Relaxed structures: BaYCuS3

Shear strain was applied to BaYCuS3 between [001] and [010]. The strain is the decrease of the right angle between them, in hundredths of a radian. Only the atoms relaxed in the strained cells.

BaYCuS3 (Cmcm), relaxed in optPBE-vdW (VASP):
{"group": "Cmcm", "cell": {"a": 4.037, "b": 13.568, "c": 10.265}, "sites": [["Ba", "4c", 0, 0.2553, 0.75], ["Cu", "4c", 0, 0.4675, 0.25], ["S", "4c", 0, 0.0673, 0.25], ["S", "8f", 0, 0.3675, 0.0621], ["Y", "4a", 0, 0, 0]]}

BaYCuS3 (Cmcm), relaxed in r2SCAN+D3(BJ) (our DFT code):
{"group": "Cmcm", "cell": {"a": 3.989, "b": 13.414, "c": 10.179}, "sites": [["Ba", "4c", 0, 0.2564, 0.75], ["Cu", "4c", 0, 0.4671, 0.25], ["S", "4c", 0, 0.0651, 0.25], ["S", "8f", 0, 0.3674, 0.0635], ["Y", "4a", 0, 0, 0]]}

BaYCuS3 (Cmcm), relaxed in HISS (our DFT code):
{"group": "Cmcm", "cell": {"a": 4.017, "b": 13.492, "c": 10.214}, "sites": [["Ba", "4c", 0, 0.2551, 0.75], ["Cu", "4c", 0, 0.4688, 0.25], ["S", "4c", 0, 0.0669, 0.25], ["S", "8f", 0, 0.369, 0.0628], ["Y", "4a", 0, 0, 0]]}

BaYCuS3 (Cmcm), +1.12% shear strain between [001] and [010], relaxed in r2SCAN (our DFT code):
{"group": "C2/m", "cell": {"a": 13.524, "b": 4.012, "c": 10.241, "beta": 90.64}, "sites": [["Ba", "4i", 0.244, 0.5, 0.2476], ["Cu", "4i", 0.0321, 0.5, 0.7503], ["S", "4i", 0.0654, 0, 0.2508], ["S", "4i", 0.1313, 0.5, 0.5662], ["S", "4i", 0.1314, 0.5, 0.9374], ["Y", "2a", 0, 0, 0], ["Y", "2c", 0, 0, 0.5]]}

BaYCuS3 (Cmcm), +1.12% shear strain between [001] and [010], relaxed in PBEsol (our DFT code):
{"group": "C2/m", "cell": {"a": 13.307, "b": 3.953, "c": 10.105, "beta": 90.64}, "sites": [["Ba", "4i", 0.2441, 0.5, 0.2474], ["Cu", "4i", 0.0314, 0.5, 0.7503], ["S", "4i", 0.0664, 0, 0.2508], ["S", "4i", 0.1329, 0.5, 0.5663], ["S", "4i", 0.133, 0.5, 0.9374], ["Y", "2a", 0, 0, 0], ["Y", "2c", 0, 0, 0.5]]}

BaYCuS3 (Cmcm), +1.12% shear strain between [001] and [010], relaxed in r2SCAN+D3(BJ) (our DFT code):
{"group": "C2/m", "cell": {"a": 13.414, "b": 3.989, "c": 10.179, "beta": 90.64}, "sites": [["Ba", "4i", 0.2436, 0.5, 0.2478], ["Cu", "4i", 0.0328, 0.5, 0.7502], ["S", "4i", 0.0652, 0, 0.2508], ["S", "4i", 0.1326, 0.5, 0.5652], ["S", "4i", 0.1326, 0.5, 0.9381], ["Y", "2a", 0, 0, 0], ["Y", "2c", 0, 0, 0.5]]}

BaYCuS3 (Cmcm), +1.12% shear strain between [001] and [010], relaxed in HISS (our DFT code):
{"group": "C2/m", "cell": {"a": 13.492, "b": 4.018, "c": 10.214, "beta": 90.64}, "sites": [["Ba", "4i", 0.2449, 0.5, 0.2476], ["Cu", "4i", 0.0311, 0.5, 0.7503], ["S", "4i", 0.067, 0, 0.2508], ["S", "4i", 0.1309, 0.5, 0.5647], ["S", "4i", 0.131, 0.5, 0.939], ["Y", "2a", 0, 0, 0], ["Y", "2c", 0, 0, 0.5]]}

BaYCuS3 (Cmcm), +1.12% shear strain between [001] and [010], relaxed in HSE06 (our DFT code):
{"group": "C2/m", "cell": {"a": 13.518, "b": 4.019, "c": 10.23, "beta": 90.64}, "sites": [["Ba", "4i", 0.2454, 0.5, 0.2475], ["Cu", "4i", 0.0307, 0.5, 0.7504], ["S", "4i", 0.0676, 0, 0.2508], ["S", "4i", 0.1309, 0.5, 0.5652], ["S", "4i", 0.131, 0.5, 0.9386], ["Y", "2a", 0, 0, 0], ["Y", "2c", 0, 0, 0.5]]}

BaYCuS3 (Cmcm), +2.25% shear strain between [001] and [010], relaxed in r2SCAN (our DFT code):
{"group": "C2/m", "cell": {"a": 13.525, "b": 4.012, "c": 10.242, "beta": 91.29}, "sites": [["Ba", "4i", 0.2441, 0.5, 0.2452], ["Cu", "4i", 0.0319, 0.5, 0.7506], ["S", "4i", 0.0656, 0, 0.2516], ["S", "4i", 0.1311, 0.5, 0.5681], ["S", "4i", 0.1313, 0.5, 0.939], ["Y", "2a", 0, 0, 0], ["Y", "2c", 0, 0, 0.5]]}

BaYCuS3 (Cmcm), +2.25% shear strain between [001] and [010], relaxed in PBEsol (our DFT code):
{"group": "C2/m", "cell": {"a": 13.308, "b": 3.953, "c": 10.106, "beta": 91.29}, "sites": [["Ba", "4i", 0.2442, 0.5, 0.2448], ["Cu", "4i", 0.0312, 0.5, 0.7506], ["S", "4i", 0.0666, 0, 0.2517], ["S", "4i", 0.1328, 0.5, 0.5682], ["S", "4i", 0.133, 0.5, 0.939], ["Y", "2a", 0, 0, 0], ["Y", "2c", 0, 0, 0.5]]}

BaYCuS3 (Cmcm), +2.25% shear strain between [001] and [010], relaxed in r2SCAN+D3(BJ) (our DFT code):
{"group": "C2/m", "cell": {"a": 13.415, "b": 3.989, "c": 10.18, "beta": 91.29}, "sites": [["Ba", "4i", 0.2437, 0.5, 0.2455], ["Cu", "4i", 0.0326, 0.5, 0.7504], ["S", "4i", 0.0654, 0, 0.2517], ["S", "4i", 0.1325, 0.5, 0.567], ["S", "4i", 0.1325, 0.5, 0.9396], ["Y", "2a", 0, 0, 0], ["Y", "2c", 0, 0, 0.5]]}

BaYCuS3 (Cmcm), +2.25% shear strain between [001] and [010], relaxed in HISS (our DFT code):
{"group": "C2/m", "cell": {"a": 13.493, "b": 4.018, "c": 10.214, "beta": 91.29}, "sites": [["Ba", "4i", 0.2451, 0.5, 0.2452], ["Cu", "4i", 0.0309, 0.5, 0.7506], ["S", "4i", 0.0671, 0, 0.2515], ["S", "4i", 0.1307, 0.5, 0.5667], ["S", "4i", 0.131, 0.5, 0.9407], ["Y", "2a", 0, 0, 0], ["Y", "2c", 0, 0, 0.5]]}

BaYCuS3 (Cmcm), +2.25% shear strain between [001] and [010], relaxed in HSE06 (our DFT code):
{"group": "C2/m", "cell": {"a": 13.519, "b": 4.019, "c": 10.23, "beta": 91.29}, "sites": [["Ba", "4i", 0.2455, 0.5, 0.245], ["Cu", "4i", 0.0304, 0.5, 0.7507], ["S", "4i", 0.0677, 0, 0.2516], ["S", "4i", 0.1307, 0.5, 0.5672], ["S", "4i", 0.131, 0.5, 0.9403], ["Y", "2a", 0, 0, 0], ["Y", "2c", 0, 0, 0.5]]}

BaYCuS3 (Cmcm), +3.38% shear strain between [001] and [010], relaxed in r2SCAN (our DFT code):
{"group": "C2/m", "cell": {"a": 13.526, "b": 4.012, "c": 10.243, "beta": 91.94}, "sites": [["Ba", "4i", 0.2443, 0.5, 0.2429], ["Cu", "4i", 0.0315, 0.5, 0.7508], ["S", "4i", 0.0658, 0, 0.2524], ["S", "4i", 0.131, 0.5, 0.57], ["S", "4i", 0.1312, 0.5, 0.9405], ["Y", "2a", 0, 0, 0], ["Y", "2c", 0, 0, 0.5]]}

BaYCuS3 (Cmcm), +3.38% shear strain between [001] and [010], relaxed in PBEsol (our DFT code):
{"group": "C2/m", "cell": {"a": 13.309, "b": 3.953, "c": 10.107, "beta": 91.94}, "sites": [["Ba", "4i", 0.2444, 0.5, 0.2424], ["Cu", "4i", 0.0308, 0.5, 0.7509], ["S", "4i", 0.0669, 0, 0.2525], ["S", "4i", 0.1326, 0.5, 0.5702], ["S", "4i", 0.1328, 0.5, 0.9405], ["Y", "2a", 0, 0, 0], ["Y", "2c", 0, 0, 0.5]]}

BaYCuS3 (Cmcm), +3.38% shear strain between [001] and [010], relaxed in optPBE-vdW (VASP):
{"group": "C2/m", "cell": {"a": 13.569, "b": 4.037, "c": 10.266, "beta": 91.94}, "sites": [["Ba", "4i", 0.245, 0.5, 0.2434], ["Cu", "4i", 0.0319, 0.5, 0.7504], ["S", "4i", 0.0677, 0, 0.2526], ["S", "4i", 0.1323, 0.5, 0.5673], ["S", "4i", 0.1323, 0.5, 0.9424], ["Y", "2a", 0, 0, 0], ["Y", "2c", 0, 0, 0.5]]}

BaYCuS3 (Cmcm), +3.38% shear strain between [001] and [010], relaxed in r2SCAN+D3(BJ) (our DFT code):
{"group": "C2/m", "cell": {"a": 13.416, "b": 3.989, "c": 10.181, "beta": 91.94}, "sites": [["Ba", "4i", 0.2439, 0.5, 0.2434], ["Cu", "4i", 0.0323, 0.5, 0.7506], ["S", "4i", 0.0656, 0, 0.2525], ["S", "4i", 0.1323, 0.5, 0.5688], ["S", "4i", 0.1324, 0.5, 0.9409], ["Y", "2a", 0, 0, 0], ["Y", "2c", 0, 0, 0.5]]}

BaYCuS3 (Cmcm), +3.38% shear strain between [001] and [010], relaxed in HISS (our DFT code):
{"group": "C2/m", "cell": {"a": 13.494, "b": 4.018, "c": 10.215, "beta": 91.94}, "sites": [["Ba", "4i", 0.2453, 0.5, 0.2429], ["Cu", "4i", 0.0305, 0.5, 0.7509], ["S", "4i", 0.0674, 0, 0.2523], ["S", "4i", 0.1305, 0.5, 0.5687], ["S", "4i", 0.1309, 0.5, 0.9422], ["Y", "2a", 0, 0, 0], ["Y", "2c", 0, 0, 0.5]]}

BaYCuS3 (Cmcm), +3.38% shear strain between [001] and [010], relaxed in HSE06 (our DFT code):
{"group": "C2/m", "cell": {"a": 13.52, "b": 4.019, "c": 10.231, "beta": 91.94}, "sites": [["Ba", "4i", 0.2457, 0.5, 0.2426], ["Cu", "4i", 0.0301, 0.5, 0.7509], ["S", "4i", 0.068, 0, 0.2524], ["S", "4i", 0.1305, 0.5, 0.5692], ["S", "4i", 0.1309, 0.5, 0.9419], ["Y", "2a", 0, 0, 0], ["Y", "2c", 0, 0, 0.5]]}
